Computed properties of ScPt2Au (P4/mmm)

This crystal was modelled from ScPt2Ag (P4/mmm) by replacing Ag by Hg, then replacing Hg by Au.

How was it computed?
The geometry is from r2SCAN (VASP, 500 eV cutoff) under symmetry constraints. Single-point runs followed with RPA@r2SCAN (VASP) and M11-L (VASP). Values from the machine-learned potential PET-OMAD-S follow a separate relaxation.

Computing times, on virtual CPUs of a shared Intel Xeon server
Method | k-points | One run
r2SCAN (VASP) | 10×10×10 | 4.3 min on 1 CPU
M11-L (VASP) | 10×10×10 | 17 min on 1 CPU
LAK (VASP) | 10×10×10 | 4.4 min on 1 CPU
HSE06 (VASP) | 8×8×8 | 6.7 min on 16 CPUs
RPA@r2SCAN (VASP) | n/a | 52 min on 16 CPUs
PET-OMAD-S | n/a | under 1 s on 1 CPU
One run is the wall time to compute the 4-atom cell from scratch, at fixed geometry with those k-points, plus any analysis of its bands, orbitals and charges, which differs between methods. HSE06 (VASP) takes its exact exchange from every second k-point along each axis. The RPA's time for a cell covers about twenty starts of its program, on the primitive cell and several k-meshes, which count as one run.

The RPA's numerical error is about 5 meV per atom in a crystal with a clear gap and 15 in one without, or at times three times that, so it doesn't resolve smaller differences. Optical values are for the mean permittivity over polarisations, from direct transitions, broadened by 0.1 eV or more, and lack excitons, local fields and phonons. They have a k-mesh of their own (24×24×24), which can leave them a few per cent off. Free electrons have Gaussian fillings of 0.2 eV here, and an assumed damping of 0.1 eV. In tests on known metals, the reflectance of orange or red light was typically 5 points off, but up to 30 in coloured ones such as copper and gold. In tests on known crystals, the index and extinction at 193 nm were typically 0.1 off, and at times 0.6. M11-L is a meta-GGA of the Minnesota family, with one local exchange at short range and another at long range.

Where are the atoms?
{"space_group": "P4/mmm (No. 123)", "abc_angstrom": [4.086, 4.086, 3.921], "angles": [90, 90, 90], "sites": [["Sc", "1a", 0, 0, 0], ["Au", "1c", 0.5, 0.5, 0], ["Pt", "2e", 0, 0.5, 0.5]]}

What does the calculation predict?
Formation energy (eV/atom): r2SCAN gives −0.990, RPA@r2SCAN gives −0.944, PET-OMAD-S gives −0.937
Volume per atom (Å³): r2SCAN gives 16.37, PET-OMAD-S gives 15.99
Reflectance at 589 nm (%): r2SCAN gives 64.6, M11-L gives 61.8
Refractive index at 589 nm: r2SCAN gives 5.70, M11-L gives 4.07
Extinction coefficient at 193 nm: r2SCAN gives 1.82, M11-L gives 1.65
Bulk modulus (GPa): PET-OMAD-S gives 184

It has no band gap in r2SCAN. It has none in HSE06 either.

What is known of its stability?
At 0 K, PBEsol in the program VASP finds no imaginary vibration at the zone centre.